Relaxed structures: MgPb3S3Se

One point defect at a time was put into MgPb3S3Se: Mg vacancy; Pb vacancy (site 1 of 3); Pb vacancy (site 2 of 3). The perfect cell has 32 atoms. Its lattice was held, and the atoms relaxed.

MgPb3S3Se (P1), relaxed in r2SCAN:
32
Lattice="-6.8795 -6.1725 0.0486 -5.5786 2.0575 -7.0964 1.3008 -8.2301 -7.145" pbc="T T T"
S -6.363 -8.23 -13.179
Mg -7.957 -10.287 -12.469
Se -2.865 -6.173 -11.692
Se -9.745 -8.231 -11.643
Pb -5.018 -8.229 -10.727
Pb -5.018 -4.114 -10.727
S -6.927 -10.288 -10.009
S -6.927 -6.173 -10.009
Pb -1.804 -6.172 -8.876
Pb -8.683 -8.23 -8.828
Pb -8.683 -4.115 -8.828
S -3.616 -8.23 -7.742
S -10.496 -6.172 -7.693
S -3.616 -4.115 -7.742
Pb -5.526 -10.288 -7.086
Pb -5.526 -6.173 -7.086
Pb -5.526 -2.058 -7.086
Pb -12.406 -4.116 -7.037
S -0.784 -6.172 -6.083
S -7.664 -8.23 -6.034
S -7.664 -4.115 -6.034
Mg -2.378 -8.23 -5.372
Mg -2.378 -4.115 -5.372
Mg -9.258 -6.172 -5.324
Se -4.166 -6.173 -4.547
Se -4.166 -2.058 -4.547
Pb -6.319 -8.229 -3.582
Pb -6.319 -4.114 -3.582
S -8.228 -6.173 -2.864
S -1.349 -4.115 -2.912
Pb -3.105 -2.057 -1.731
S -4.917 -4.115 -0.597

MgPb3S3Se (P1), relaxed in PBEsol:
32
Lattice="-6.7936 -6.1159 0.0394 -5.5179 2.0386 -7.012 1.2757 -8.1546 -7.0514" pbc="T T T"
S -6.291 -8.154 -13.027
Mg -7.872 -10.193 -12.32
Se -9.623 -8.155 -11.509
Se -2.829 -6.117 -11.549
Pb -4.927 -8.154 -10.562
Pb -4.927 -4.077 -10.562
S -6.831 -10.193 -9.858
S -6.831 -6.116 -9.858
Pb -1.802 -6.116 -8.758
Pb -8.595 -8.154 -8.718
Pb -8.595 -4.077 -8.718
S -3.605 -8.154 -7.684
S -3.605 -4.077 -7.684
S -10.399 -6.116 -7.644
Pb -5.522 -10.194 -7.019
Pb -5.522 -6.117 -7.019
Pb -5.522 -2.04 -7.019
S -7.566 -8.154 -5.976
S -0.773 -6.115 -6.015
S -7.566 -4.077 -5.976
Mg -2.354 -8.155 -5.308
Mg -9.148 -6.116 -5.268
Mg -2.354 -4.077 -5.308
Se -4.105 -6.117 -4.497
Se -4.105 -2.039 -4.497
Pb -6.203 -8.154 -3.511
Pb -6.203 -4.077 -3.511
S -8.106 -6.116 -2.806
S -1.313 -4.077 -2.846
Pb -3.077 -2.038 -1.706
S -4.881 -4.077 -0.632
Pb -0.004 -0.001 -0.007

MgPb3S3Se (P1), relaxed in r2SCAN+rVV10:
32
Lattice="-6.836 -6.1385 0.0526 -5.539 2.0462 -7.0526 1.297 -8.1847 -7.1051" pbc="T T T"
S -6.31 -8.184 -13.101
Mg -7.901 -10.231 -12.392
Se -9.667 -8.185 -11.577
Se -2.831 -6.139 -11.63
Pb -4.955 -8.184 -10.643
Pb -4.955 -4.092 -10.643
S -6.866 -10.231 -9.939
S -6.866 -6.139 -9.939
Pb -8.627 -8.185 -8.77
Pb -1.791 -6.138 -8.822
Pb -8.627 -4.092 -8.77
S -3.598 -8.184 -7.71
S -10.434 -6.138 -7.658
S -3.598 -4.092 -7.71
Pb -5.519 -10.232 -7.051
Pb -5.519 -6.139 -7.051
Pb -5.519 -2.047 -7.051
Pb -12.355 -4.093 -6.999
S -7.607 -8.184 -5.996
S -0.771 -6.138 -6.048
S -7.607 -4.092 -5.996
Mg -2.362 -8.185 -5.34
Mg -9.198 -6.138 -5.287
Mg -2.362 -4.092 -5.34
Se -4.128 -6.139 -4.525
Se -4.128 -2.047 -4.525
Pb -6.252 -8.184 -3.537
Pb -6.252 -4.092 -3.537
S -1.327 -4.092 -2.887
S -8.163 -6.139 -2.834
Pb -3.088 -2.046 -1.717
S -4.895 -4.092 -0.605

A neutral Mg vacancy in MgPb3S3Se (P1), 32-atom cell, relaxed in r2SCAN:
31
Lattice="-6.8795 -6.1725 0.0486 -5.5786 2.0575 -7.0964 1.3008 -8.2301 -7.145" pbc="T T T"
S -6.369 -8.272 -13.149
Mg -7.955 -10.294 -12.469
Se -2.891 -6.147 -11.719
Se -9.721 -8.212 -11.626
Pb -4.961 -8.25 -10.716
Pb -5.014 -4.086 -10.7
S -6.89 -10.332 -9.981
S -6.934 -6.09 -9.97
Pb -8.673 -4.11 -8.875
Pb -8.704 -8.244 -8.754
Pb -1.842 -6.163 -8.834
S -3.725 -4.076 -8.117
S -3.669 -8.254 -7.749
S -10.445 -6.255 -7.712
Pb -5.576 -10.312 -7.069
Pb 1.264 -8.227 -7.141
Pb -5.572 -6.192 -7.079
Pb -5.498 -2.094 -7.114
S -0.697 -6.434 -6.275
S -7.528 -7.989 -6.1
S -7.689 -4.085 -6.044
Mg -2.366 -8.253 -5.384
Mg -9.242 -6.145 -5.338
Se -4.229 -6.266 -4.498
Se -4.226 -1.951 -4.401
Pb -6.288 -8.187 -3.626
Pb -6.28 -4.097 -3.59
S -8.23 -6.164 -2.857
S -1.251 -4.119 -2.53
Pb -3.09 -2.078 -1.739
S -4.971 -4.085 -0.607

A neutral Mg vacancy in MgPb3S3Se (P1), 32-atom cell, relaxed in PBEsol:
31
Lattice="-6.7936 -6.1159 0.0394 -5.5179 2.0386 -7.012 1.2757 -8.1546 -7.0514" pbc="T T T"
S -6.294 -8.192 -13.005
Mg -7.871 -10.198 -12.32
Se -2.851 -6.093 -11.57
Se -9.61 -8.141 -11.496
Pb -4.882 -8.169 -10.556
Pb -4.954 -4.044 -10.56
S -6.805 -10.226 -9.838
S -6.847 -6.057 -9.836
Pb -8.586 -4.069 -8.755
Pb -8.603 -8.169 -8.663
Pb -1.841 -6.106 -8.73
S -3.695 -4.048 -7.996
S -3.642 -8.179 -7.684
S -10.349 -6.178 -7.654
Pb 1.219 -8.166 -7.067
Pb -5.588 -10.214 -6.994
Pb -5.539 -6.123 -7.013
Pb -5.476 -2.075 -7.024
S -0.697 -6.341 -6.183
S -7.45 -7.951 -6.035
S -7.582 -4.054 -5.985
Mg -2.348 -8.169 -5.317
Mg -9.138 -6.099 -5.278
Se -4.16 -6.188 -4.453
Se -4.152 -1.948 -4.369
Pb -6.188 -8.12 -3.554
Pb -6.161 -4.067 -3.52
S -8.117 -6.105 -2.802
S -1.237 -4.073 -2.523
Pb -3.062 -2.055 -1.703
S -4.921 -4.055 -0.636

A neutral Mg vacancy in MgPb3S3Se (P1), 32-atom cell, relaxed in r2SCAN+rVV10:
31
Lattice="-6.836 -6.1385 0.0526 -5.539 2.0462 -7.0526 1.297 -8.1847 -7.1051" pbc="T T T"
S -6.316 -8.224 -13.077
Mg -7.9 -10.236 -12.393
Se -2.853 -6.115 -11.652
Se -9.648 -8.17 -11.559
Pb -4.902 -8.204 -10.637
Pb -4.97 -4.06 -10.63
S -6.833 -10.269 -9.916
S -6.876 -6.07 -9.906
Pb -1.834 -6.129 -8.783
Pb -8.619 -4.084 -8.815
Pb -8.64 -8.202 -8.701
S -3.692 -4.059 -8.041
S -3.645 -8.208 -7.715
S -10.386 -6.211 -7.676
Pb 1.247 -8.189 -7.11
Pb -5.483 -2.082 -7.067
Pb -5.583 -10.254 -7.026
Pb -5.55 -6.15 -7.043
S -0.695 -6.374 -6.224
S -7.486 -7.97 -6.054
S -7.631 -4.067 -6.009
Mg -2.354 -8.202 -5.349
Mg -9.187 -6.119 -5.297
Se -4.181 -6.215 -4.482
Se -4.172 -1.953 -4.393
Pb -6.228 -8.147 -3.58
Pb -6.209 -4.078 -3.55
S -8.164 -6.128 -2.824
S -1.244 -4.092 -2.544
Pb -3.073 -2.064 -1.724
S -4.943 -4.066 -0.615

A neutral Pb vacancy (site 1 of 3) in MgPb3S3Se (P1), 32-atom cell, relaxed in r2SCAN:
31
Lattice="-6.8795 -6.1725 0.0486 -5.5786 2.0575 -7.0964 1.3008 -8.2301 -7.145" pbc="T T T"
S -6.46 -8.312 -13.141
Mg -7.988 -10.293 -12.493
Se -2.873 -6.121 -11.679
Se -9.786 -8.236 -11.593
Pb -4.985 -8.181 -10.807
Pb -5.007 -4.145 -10.807
S -6.915 -6.189 -10
S -6.843 -10.323 -9.938
Pb -1.766 -6.217 -9.004
Pb -8.716 -8.217 -8.776
Pb -8.778 -4.102 -8.728
S -3.636 -4.109 -7.756
S -3.617 -8.224 -7.737
S -10.406 -6.252 -7.733
Pb -5.575 -10.4 -7.088
Pb -5.495 -6.182 -7.091
Pb -5.516 -2.003 -7.082
S -0.833 -6.073 -6.06
S -7.678 -4.098 -6.057
S -7.64 -8.252 -6.045
Mg -2.332 -8.212 -5.4
Mg -9.258 -6.164 -5.351
Mg -2.369 -4.117 -5.373
Se -4.147 -6.183 -4.533
Se -4.128 -2.053 -4.533
Pb -6.341 -8.198 -3.515
Pb -6.307 -4.139 -3.522
S -8.232 -6.129 -2.973
S -1.318 -4.094 -2.844
Pb -3.105 -2.079 -1.637
S -4.883 -4.052 -0.684

A neutral Pb vacancy (site 1 of 3) in MgPb3S3Se (P1), 32-atom cell, relaxed in PBEsol:
31
Lattice="-6.7936 -6.1159 0.0394 -5.5179 2.0386 -7.012 1.2757 -8.1546 -7.0514" pbc="T T T"
S -6.376 -8.251 -12.992
Mg -7.902 -10.199 -12.337
Se -9.656 -8.141 -11.466
Se -2.84 -6.066 -11.547
Pb -4.903 -8.114 -10.636
Pb -4.931 -4.099 -10.648
S -6.764 -10.215 -9.797
S -6.823 -6.121 -9.839
Pb -1.769 -6.157 -8.857
Pb -8.627 -8.149 -8.678
Pb -8.671 -4.064 -8.642
S -3.602 -8.151 -7.686
S -10.323 -6.185 -7.67
S -3.62 -4.08 -7.704
Pb -5.545 -10.291 -7.018
Pb -5.502 -6.121 -7.022
Pb -5.515 -1.987 -7.009
S -7.544 -8.173 -5.991
S -0.83 -6.015 -6.001
S -7.56 -4.073 -5.998
Mg -2.306 -8.143 -5.339
Mg -9.152 -6.106 -5.291
Mg -2.352 -4.077 -5.318
Se -4.096 -6.128 -4.477
Se -4.082 -2.043 -4.477
Pb -6.227 -8.114 -3.44
Pb -6.2 -4.104 -3.445
S -8.13 -6.087 -2.923
S -1.291 -4.066 -2.784
Pb -3.066 -2.049 -1.634
S -4.847 -4.025 -0.699

A neutral Pb vacancy (site 1 of 3) in MgPb3S3Se (P1), 32-atom cell, relaxed in r2SCAN+rVV10:
31
Lattice="-6.836 -6.1385 0.0526 -5.539 2.0462 -7.0526 1.297 -8.1847 -7.1051" pbc="T T T"
S -6.392 -8.266 -13.071
Mg -7.928 -10.234 -12.411
Se -2.845 -6.094 -11.632
Se -9.701 -8.18 -11.532
Pb -4.925 -8.138 -10.721
Pb -4.95 -4.121 -10.729
S -6.797 -10.258 -9.878
S -6.856 -6.149 -9.926
Pb -1.759 -6.18 -8.938
Pb -8.663 -8.173 -8.72
Pb -8.712 -4.08 -8.681
S -3.598 -8.18 -7.713
S -10.362 -6.202 -7.691
S -3.616 -4.09 -7.73
Pb -5.553 -10.339 -7.051
Pb -5.497 -6.145 -7.055
Pb -5.511 -1.986 -7.043
S -7.589 -8.202 -6.009
S -0.817 -6.049 -6.039
S -7.612 -4.083 -6.018
Mg -2.312 -8.171 -5.373
Mg -9.201 -6.127 -5.304
Mg -2.353 -4.099 -5.346
Se -4.115 -6.15 -4.509
Se -4.098 -2.046 -4.508
Pb -6.275 -8.148 -3.464
Pb -6.243 -4.117 -3.47
S -8.17 -6.104 -2.923
S -1.302 -4.078 -2.827
Pb -3.084 -2.061 -1.633
S -4.87 -4.045 -0.678

A neutral Pb vacancy (site 2 of 3) in MgPb3S3Se (P1), 32-atom cell, relaxed in r2SCAN:
31
Lattice="-6.8795 -6.1725 0.0486 -5.5786 2.0575 -7.0964 1.3008 -8.2301 -7.145" pbc="T T T"
S -6.409 -8.238 -13.156
Mg -7.911 -10.331 -12.448
Se -2.862 -6.175 -11.658
Se -9.785 -8.209 -11.62
Pb -5.003 -8.283 -10.733
Pb -5.033 -4.11 -10.732
S -6.914 -6.167 -9.972
S -6.963 -10.233 -9.95
Pb -1.715 -6.191 -8.954
Pb -8.651 -8.257 -8.874
Pb -8.757 -4.08 -8.765
S -3.63 -8.255 -7.783
S -10.577 -6.143 -7.76
S -3.625 -4.105 -7.737
Pb -5.484 -10.322 -7.176
Pb -5.577 -6.131 -7.022
Pb -5.564 -2.122 -7.019
S -7.721 -4.175 -6.171
S -7.638 -8.218 -6.061
S -0.808 -6.158 -6.077
Mg -2.406 -8.196 -5.366
Mg -2.393 -4.109 -5.365
Mg -9.24 -6.181 -5.311
Se -4.145 -6.234 -4.568
Se -4.093 -1.977 -4.574
Pb -6.264 -8.143 -3.581
S -1.342 -4.126 -2.901
S -8.211 -6.209 -2.763
Pb -3.097 -2.026 -1.803
S -4.888 -4.15 -0.48
Pb -6.834 -6.151 -0.013

A neutral Pb vacancy (site 2 of 3) in MgPb3S3Se (P1), 32-atom cell, relaxed in PBEsol:
31
Lattice="-6.7936 -6.1159 0.0394 -5.5179 2.0386 -7.012 1.2757 -8.1546 -7.0514" pbc="T T T"
S -6.32 -8.151 -13.017
Mg -7.834 -10.224 -12.289
Se -9.657 -8.135 -11.489
Se -2.846 -6.118 -11.516
Pb -4.918 -8.204 -10.566
Pb -4.934 -4.073 -10.565
S -6.871 -10.142 -9.809
S -6.82 -6.107 -9.829
Pb -8.564 -8.17 -8.753
Pb -1.725 -6.136 -8.817
Pb -8.663 -4.038 -8.679
S -3.612 -8.168 -7.72
S -10.464 -6.098 -7.698
S -3.609 -4.074 -7.692
Pb -5.481 -10.236 -7.099
Pb -5.551 -6.081 -6.959
Pb -5.554 -2.094 -6.955
S -7.624 -4.137 -6.092
S -7.54 -8.162 -6.006
S -0.782 -6.097 -6.023
Mg -2.372 -8.125 -5.301
Mg -2.374 -4.074 -5.3
Mg -9.13 -6.126 -5.248
Se -4.078 -6.173 -4.522
Se -4.044 -1.962 -4.524
Pb -6.173 -8.076 -3.51
S -1.308 -4.083 -2.834
S -8.102 -6.149 -2.724
Pb -3.079 -2.022 -1.762
S -4.828 -4.102 -0.49
Pb -6.789 -6.094 -0.034

A neutral Pb vacancy (site 2 of 3) in MgPb3S3Se (P1), 32-atom cell, relaxed in r2SCAN+rVV10:
31
Lattice="-6.836 -6.1385 0.0526 -5.539 2.0462 -7.0526 1.297 -8.1847 -7.1051" pbc="T T T"
S -6.348 -8.187 -13.085
Mg -7.859 -10.268 -12.372
Se -9.699 -8.166 -11.556
Se -2.836 -6.14 -11.598
Pb -4.944 -8.239 -10.651
Pb -4.965 -4.088 -10.647
S -6.894 -10.188 -9.885
S -6.855 -6.13 -9.904
Pb -1.706 -6.157 -8.893
Pb -8.593 -8.21 -8.812
Pb -8.698 -4.057 -8.716
S -3.608 -8.202 -7.746
S -10.502 -6.117 -7.714
S -3.604 -4.087 -7.713
Pb -5.475 -10.27 -7.141
Pb -5.558 -6.099 -6.987
Pb -5.556 -2.108 -6.982
S -7.661 -4.148 -6.117
S -7.585 -8.183 -6.023
S -0.789 -6.122 -6.047
Mg -2.389 -8.146 -5.331
Mg -9.181 -6.152 -5.269
Mg -2.38 -4.089 -5.33
Se -4.118 -6.183 -4.536
Se -4.074 -1.981 -4.542
Pb -6.213 -8.101 -3.537
S -1.321 -4.102 -2.871
S -8.144 -6.164 -2.751
Pb -3.083 -2.021 -1.782
S -4.86 -4.12 -0.496
Pb -6.813 -6.116 -0.019
